Hexagonal GaNbSi2 from first principles

GaNbSi2 was modelled from InVGe2 (P63mc; itself made from SiC by substitution) by replacing V by Nb, then replacing In by Tl, then replacing Ge by Si, then replacing Tl by Ga.

How was it computed?
Structure relaxed by PBE in the program GPAW. Relaxed separately: the machine-learned potential PET-OMat-S.

Computing times, on virtual CPUs of a shared server
Method | k-points | One run
PBE (GPAW) | 13×13×3 | 2.1 min on 2 CPUs
TPSS (VASP) | 13×13×3 | not given
PET-OMat-S | n/a | under 1 s on 1 CPU
One run is the wall time to compute the 8-atom cell from scratch, at fixed geometry with those k-points, plus any analysis of its bands, orbitals and charges, which differs between methods.

The cell's proportions changed by 30% as it relaxed. Relaxed with PBE (VASP) in place of PBE (GPAW), this cell has proportions that differ by 3%, so its geometry is uncertain. The density of states is a broadened average over interpolated bands, and can be 20% or more from the value at the Fermi level itself.

Where are the atoms?
The crystal is hexagonal (P63mc). Its primitive cell in fractional coordinates:
a, b, c = 3.648, 3.648, 12.173 Å; α, β, γ = 90°, 90°, 120°
Nb 0.6667 0.3333 0.0155
Nb 0.3333 0.6667 0.5155
Si 0.6667 0.3333 0.7954
Si 0.3333 0.6667 0.2954
Si 0 0 0.3961
Si 0 0 0.8961
Ga 0 0 0.669
Ga 0 0 0.169

What is known of its stability?
At 0 K, PET-OMat-S finds no imaginary vibration in a supercell of 32 atoms. In PBE it is unstable against its elements.

What does the calculation predict?
Formation energy (eV/atom): PBE gives 0.156, PET-OMat-S gives 0.132
Volume per atom (Å³): PBE gives 17.54, PET-OMat-S gives 17.57
Bulk modulus (GPa): PET-OMat-S gives 101
Density of states at E_F (states/eV per atom): PBE gives 0.43

It has no band gap in PBE, and the states at the Fermi level are mainly Nb d. In VASP, PBE gives a density of states at E_F of 0.36 states/eV per atom.